Relaxed structures: Mg2Cd3SeTe4

A uniaxial stress strained Mg2Cd3SeTe4 along [010]. Positive strain is tensile. Indices refer to the conventional cell of the ordered crystal (Cm). The atoms and the rest of the lattice relaxed, so that the only stress is the imposed one.

Mg2Cd3SeTe4 (Cm), -1.5% uniaxial strain along [010], relaxed in PBE (VASP):
{"group": "Cm", "cell": {"a": 23.869, "b": 4.522, "c": 6.51, "beta": 105.82}, "sites": [["Cd", "2a", 0.0941, 0.5, 0.6011], ["Cd", "2a", 0.2997, 0.5, 0.8106], ["Cd", "2a", 0.4063, 0, 0.414], ["Mg", "2a", 0.0005, 0, 0.9697], ["Mg", "2a", 0.1994, 0, 0.2084], ["Se", "2a", 0.0002, 0.5, 0.7601], ["Te", "2a", 0.0963, 0, 0.3375], ["Te", "2a", 0.197, 0.5, 0.9539], ["Te", "2a", 0.3013, 0, 0.5469], ["Te", "2a", 0.4052, 0.5, 0.1478]]}

Mg2Cd3SeTe4 (Cm), +1.5% uniaxial strain along [010], relaxed in PBE (VASP):
{"group": "Cm", "cell": {"a": 23.834, "b": 4.659, "c": 6.379, "beta": 105.51}, "sites": [["Cd", "2a", 0.0935, 0.5, 0.5887], ["Cd", "2a", 0.2004, 0, 0.1927], ["Cd", "2a", 0.406, 0, 0.4015], ["Mg", "2a", 0.3006, 0.5, 0.7943], ["Mg", "2a", 0.4995, 0.5, 0.0334], ["Se", "2a", 0.4998, 0, 0.2364], ["Te", "2a", 0.0948, 0, 0.8497], ["Te", "2a", 0.1987, 0.5, 0.4506], ["Te", "2a", 0.303, 0, 0.0428], ["Te", "2a", 0.4038, 0.5, 0.6599]]}

Mg2Cd3SeTe4 (Cm), +3% uniaxial strain along [010], relaxed in PBE (VASP):
{"group": "Cm", "cell": {"a": 23.821, "b": 4.728, "c": 6.31, "beta": 105.35}, "sites": [["Cd", "2a", 0.0934, 0.5, 0.5899], ["Cd", "2a", 0.2004, 0, 0.1942], ["Cd", "2a", 0.406, 0, 0.4028], ["Mg", "2a", 0.3006, 0.5, 0.7958], ["Mg", "2a", 0.4995, 0.5, 0.0349], ["Se", "2a", 0.4998, 0, 0.2346], ["Te", "2a", 0.0948, 0, 0.8484], ["Te", "2a", 0.1987, 0.5, 0.4494], ["Te", "2a", 0.303, 0, 0.0411], ["Te", "2a", 0.4038, 0.5, 0.6588]]}

Mg2Cd3SeTe4 (Cm), +3% uniaxial strain along [010], other dimensions held, relaxed in PBE (VASP):
{"group": "Cm", "cell": {"a": 23.85, "b": 4.728, "c": 6.445, "beta": 105.67}, "sites": [["Cd", "2a", 0.0936, 0.5, 0.5899], ["Cd", "2a", 0.2003, 0, 0.1945], ["Cd", "2a", 0.4059, 0, 0.4026], ["Mg", "2a", 0.3006, 0.5, 0.7962], ["Mg", "2a", 0.4995, 0.5, 0.0332], ["Se", "2a", 0.4998, 0, 0.2363], ["Te", "2a", 0.0949, 0, 0.8481], ["Te", "2a", 0.1988, 0.5, 0.4491], ["Te", "2a", 0.3029, 0, 0.0419], ["Te", "2a", 0.4037, 0.5, 0.6582]]}
